Relaxed structures: NbWS4

Biaxial strain was applied to NbWS4 in the (0001) plane. Positive strain is tensile. The atoms and the rest of the lattice relaxed, so that the only stress is the imposed one.

NbWS4 (P-3m1), -0.75% biaxial strain in the (0001) plane, relaxed in PBE+D3(BJ) (VASP):
{"group": "P-3m1", "cell": {"a": 3.2, "c": 24.026}, "sites": [["Nb", "2d", "1/3", "2/3", 0.6249], ["S", "2d", "1/3", "2/3", 0.3084], ["S", "2d", "1/3", "2/3", 0.4415], ["S", "2d", "1/3", "2/3", 0.8102], ["S", "2d", "1/3", "2/3", 0.9398], ["W", "2d", "1/3", "2/3", 0.125]]}

NbWS4 (P-3m1), -1.5% biaxial strain in the (0001) plane, relaxed in PBE+D3(BJ) (VASP):
{"group": "P-3m1", "cell": {"a": 3.176, "c": 24.092}, "sites": [["Nb", "2d", "1/3", "2/3", 0.6251], ["S", "2d", "1/3", "2/3", 0.308], ["S", "2d", "1/3", "2/3", 0.4415], ["S", "2d", "1/3", "2/3", 0.81], ["S", "2d", "1/3", "2/3", 0.94], ["W", "2d", "1/3", "2/3", 0.125]]}

NbWS4 (P-3m1), -2.25% biaxial strain in the (0001) plane, relaxed in PBE+D3(BJ) (VASP):
{"group": "P-3m1", "cell": {"a": 3.152, "c": 24.152}, "sites": [["Nb", "2d", "1/3", "2/3", 0.6253], ["S", "2d", "1/3", "2/3", 0.3077], ["S", "2d", "1/3", "2/3", 0.4416], ["S", "2d", "1/3", "2/3", 0.8098], ["S", "2d", "1/3", "2/3", 0.9402], ["W", "2d", "1/3", "2/3", 0.125]]}

NbWS4 (P-3m1), -2.25% biaxial strain in the (0001) plane, other dimensions held, relaxed in PBE+D3(BJ) (VASP):
{"group": "P-3m1", "cell": {"a": 3.152, "c": 23.991}, "sites": [["Nb", "2d", "1/3", "2/3", 0.6253], ["S", "2d", "1/3", "2/3", 0.3073], ["S", "2d", "1/3", "2/3", 0.442], ["S", "2d", "1/3", "2/3", 0.8095], ["S", "2d", "1/3", "2/3", 0.9406], ["W", "2d", "1/3", "2/3", 0.125]]}
